Relaxed structures: Cu2InAlSe4

In Cu2InAlSe4, every In atom was replaced by Sc or Ga. Each began in the structure of Cu2InAlSe4, and the atoms and the lattice relaxed within its symmetry.

Cu2ScAlSe4 (Aem2), relaxed in PBEsol (GPAW):
{"group": "Aem2", "cell": {"a": 7.869, "b": 8.033, "c": 11.386}, "sites": [["Al", "4c", 0.2796, 0.25, 0.2468], ["Cu", "4b", 0.5, 0, 0.0089], ["Cu", "4c", 0.2525, 0.25, 0.7565], ["Sc", "4a", 0, 0, 0.4929], ["Se", "4c", 0.0081, 0.25, 0.1373], ["Se", "4c", 0.485, 0.25, 0.62], ["Se", "8d", 0.2672, 0.0037, 0.3688]]}

Cu2GaAlSe4 (Aem2), relaxed in PBEsol (GPAW):
{"group": "Aem2", "cell": {"a": 7.889, "b": 7.912, "c": 11.112}, "sites": [["Al", "4c", 0.2635, 0.25, 0.2496], ["Cu", "4b", 0.5, 0, 0.0085], ["Cu", "4c", 0.2521, 0.25, 0.7509], ["Ga", "4a", 0, 0, 0.4895], ["Se", "4c", 0, 0.25, 0.1275], ["Se", "4c", 0.4956, 0.25, 0.6258], ["Se", "8d", 0.2595, 0.002, 0.8741]]}

Cu2GaAlSe4 (Aem2), held on the lattice of Cu2InAlSe4, relaxed in r2SCAN (VASP):
{"group": "Aem2", "cell": {"a": 8.073, "b": 8.094, "c": 11.331}, "sites": [["Al", "4c", 0.2603, 0.25, 0.2493], ["Cu", "4b", 0.5, 0, 0.0104], ["Cu", "4c", 0.2566, 0.25, 0.7514], ["Ga", "4a", 0, 0, 0.4884], ["Se", "4c", 0.0012, 0.25, 0.1247], ["Se", "4c", 0.4982, 0.25, 0.1283], ["Se", "8d", 0.255, 0.0017, 0.3738]]}

Cu2GaAlSe4 (Aem2), held on the lattice of Cu2InAlSe4, relaxed in PBEsol (GPAW):
{"group": "Aem2", "cell": {"a": 8.033, "b": 8.04, "c": 11.294}, "sites": [["Al", "4c", 0.2624, 0.25, 0.2494], ["Cu", "4b", 0.5, 0, 0.0088], ["Cu", "4c", 0.2554, 0.25, 0.751], ["Ga", "4a", 0, 0, 0.4893], ["Se", "4c", 0.0008, 0.25, 0.6271], ["Se", "4c", 0.498, 0.25, 0.6263], ["Se", "8d", 0.2585, 0.0013, 0.8741]]}
